Relaxed structures: In2MnFeO6

One point defect at a time was put into In2MnFeO6: O vacancy (next to 3 Fe); In vacancy; O interstitial. The perfect cell has 30 atoms. Its lattice was held, and the atoms relaxed.

A neutral O vacancy (next to 3 Fe) in In2MnFeO6 (P-6m2), 30-atom cell, spin-polarized, not the ground state, relaxed in PBE:
{"group": "Amm2", "cell": {"a": 12.184, "b": 10.166, "c": 5.869}, "sites": [["Fe", "2a", 0, 0, 0.9668], ["Fe", "4d", 0, 0.1839, 0.5158], ["In", "4c", 0.2539, 0, 0.3328], ["In", "8f", 0.2492, 0.1666, 0.8329], ["Mn", "2b", 0.5, 0, 0.6675], ["Mn", "4e", 0.5, 0.1675, 0.1654], ["O", "2b", 0.5, 0, 0.333], ["O", "4c", 0.1624, 0, 0.006], ["O", "4c", 0.3391, 0, 0.6683], ["O", "4d", 0, 0.1665, 0.832], ["O", "4e", 0.5, 0.1666, 0.8331], ["O", "8f", 0.1621, 0.1637, 0.4963], ["O", "8f", 0.3392, 0.1679, 0.1651]]}

A neutral In vacancy in In2MnFeO6 (P-6m2), 30-atom cell, spin-polarized, not the ground state, relaxed in PBE:
{"group": "P31m", "cell": {"a": 5.869, "c": 12.184}, "sites": [["Fe", "3c", 0, 0.6615, 0.002], ["In", "1a", 0, 0, 0.7508], ["In", "2b", "1/3", "2/3", 0.2519], ["In", "2b", "1/3", "2/3", 0.7501], ["Mn", "3c", 0, 0.3372, 0.4966], ["O", "1a", 0, 0, 0.0025], ["O", "1a", 0, 0, 0.4989], ["O", "2b", "1/3", "2/3", 0.5102], ["O", "2b", "1/3", "2/3", 0.9899], ["O", "3c", 0, 0.331, 0.6636], ["O", "3c", 0, 0.3767, 0.3475], ["O", "3c", 0, 0.623, 0.1465], ["O", "3c", 0, 0.6689, 0.8407]]}

A neutral O interstitial in In2MnFeO6 (P-6m2), 30-atom cell, spin-polarized, not the ground state, relaxed in PBE:
{"group": "P31m", "cell": {"a": 5.869, "c": 12.184}, "sites": [["Fe", "3c", 0, 0.3123, 0.0027], ["In", "3c", 0, 0.6662, 0.7521], ["In", "3c", 0, 0.6662, 0.2534], ["Mn", "1a", 0, 0, 0.5027], ["Mn", "2b", "1/3", "2/3", 0.5027], ["O", "1a", 0, 0, 0.0028], ["O", "1a", 0, 0, 0.345], ["O", "1a", 0, 0, 0.6605], ["O", "2b", "1/3", "2/3", 0.3438], ["O", "2b", "1/3", "2/3", 0.6617], ["O", "3c", 0, 0.3294, 0.8354], ["O", "3c", 0, 0.3295, 0.1701], ["O", "3c", 0, 0.6149, 0.0027], ["O", "3c", 0, 0.666, 0.5027]]}
